Relaxed structures: Ti3TaSi8

In Ti3TaSi8, every Ta atom was replaced by Zr or Nb. Each began in the structure of Ti3TaSi8, and the atoms and the lattice relaxed within its symmetry.

Ti3NbSi8 (Cm), relaxed in PBEsol (GPAW):
{"group": "Cm", "cell": {"a": 7.042, "b": 7.164, "c": 6.956, "beta": 104.65}, "sites": [["Nb", "2a", 0.3228, 0.5, 0.7905], ["Si", "2a", 0.0006, 0, 0.4954], ["Si", "2a", 0.1543, 0.5, 0.1254], ["Si", "2a", 0.1579, 0, 0.1232], ["Si", "2a", 0.4971, 0, 0.4955], ["Si", "4b", 0.0964, 0.2504, 0.8858], ["Si", "4b", 0.2493, 0.2485, 0.4972], ["Ti", "2a", 0.3231, 0, 0.7927], ["Ti", "4b", 0.4263, 0.251, 0.2056]]}
